Relaxed structures: Zr3CN

In Zr3CN, one N atom in 6 was replaced by O, S or Se. All runs used one cell of 30 atoms, in which the atoms and the lattice relaxed.

O substituting for N in Zr3CN (R3c), 1 in 6, relaxed in PBEsol (VASP):
30
Lattice="2.8283 -4.8988 0 5.6566 0 0 0 0 15.7881" pbc="T T T"
C 2.828 -1.633 0.086
Zr 4.721 -4.845 1.314
Zr 7.492 -3.286 1.314
Zr 4.757 -1.666 1.314
N 0 0 2.545
C 5.657 -3.266 2.725
Zr 3.728 -3.299 3.945
Zr 0.936 -1.579 3.945
Zr 3.821 -0.021 3.945
N 2.828 -1.633 5.182
C 0 0 5.355
Zr 1.895 -3.215 6.58
Zr 4.665 -1.65 6.58
Zr 1.925 -0.034 6.58
N 5.657 -3.266 7.818
C 2.828 -1.633 7.995
Zr 6.577 -4.846 9.194
Zr 3.829 -3.273 9.194
Zr 6.565 -1.679 9.194
O 0 0 10.43
C 5.657 -3.266 10.621
Zr 1.922 -3.283 11.856
Zr 4.711 -1.593 11.856
Zr 1.853 -0.023 11.856
N 2.828 -1.633 13.059
C 0 0 13.229
Zr 3.766 -3.214 14.471
Zr 0.99 -1.654 14.471
Zr 3.729 -0.03 14.471
N 5.657 -3.266 15.699

S substituting for N in Zr3CN (R3c), 1 in 6, relaxed in PBEsol (VASP):
30
Lattice="2.8539 -4.9431 0 5.7078 0 0 0 0 15.937" pbc="T T T"
C 2.854 -1.648 0.132
Zr 4.766 -4.886 1.343
Zr 7.557 -3.316 1.343
Zr 4.801 -1.684 1.343
N 0 0 2.558
C 5.708 -3.295 2.75
Zr 3.759 -3.331 3.959
Zr 0.943 -1.59 3.959
Zr 3.859 -0.022 3.959
N 2.854 -1.648 5.183
C 0 0 5.365
Zr 1.919 -3.245 6.577
Zr 4.705 -1.659 6.577
Zr 1.938 -0.039 6.577
N 5.708 -3.295 7.802
C 2.854 -1.648 7.976
Zr 6.509 -4.883 9.203
Zr 3.933 -3.195 9.203
Zr 6.682 -1.808 9.203
S 0 0 10.519
C 5.708 -3.295 10.737
Zr 4.786 -4.942 12.076
Zr 7.595 -3.271 12.076
Zr 4.743 -1.674 12.076
N 2.854 -1.648 13.268
C 0 0 13.428
Zr 3.796 -3.245 14.662
Zr 0.999 -1.665 14.662
Zr 3.766 -0.033 14.662
N 5.708 -3.295 15.879

Se substituting for N in Zr3CN (R3c), 1 in 6, relaxed in PBEsol (VASP):
30
Lattice="2.8634 -4.9596 0 5.7268 0 0 0 0 16.0158" pbc="T T T"
C 2.863 -1.653 0.151
Zr 4.783 -4.902 1.358
Zr 7.58 -3.326 1.358
Zr 4.817 -1.691 1.358
N 0 0 2.567
C 5.727 -3.306 2.764
Zr 3.771 -3.343 3.967
Zr 0.947 -1.594 3.967
Zr 3.873 -0.023 3.967
N 2.863 -1.653 5.191
C 0 0 5.374
Zr 1.928 -3.258 6.579
Zr 4.721 -1.661 6.579
Zr 1.941 -0.04 6.579
N 5.727 -3.306 7.803
C 2.863 -1.653 7.975
Zr 6.472 -4.898 9.205
Zr 3.975 -3.156 9.205
Zr 6.733 -1.865 9.205
Se 0 0 10.559
C 5.727 -3.306 10.794
Zr 4.831 -4.95 12.195
Zr 7.598 -3.26 12.195
Zr 4.751 -1.709 12.195
N 2.863 -1.653 13.373
C 0 0 13.516
Zr 3.808 -3.258 14.761
Zr 1.002 -1.669 14.761
Zr 3.781 -0.033 14.761
N 5.727 -3.306 15.975
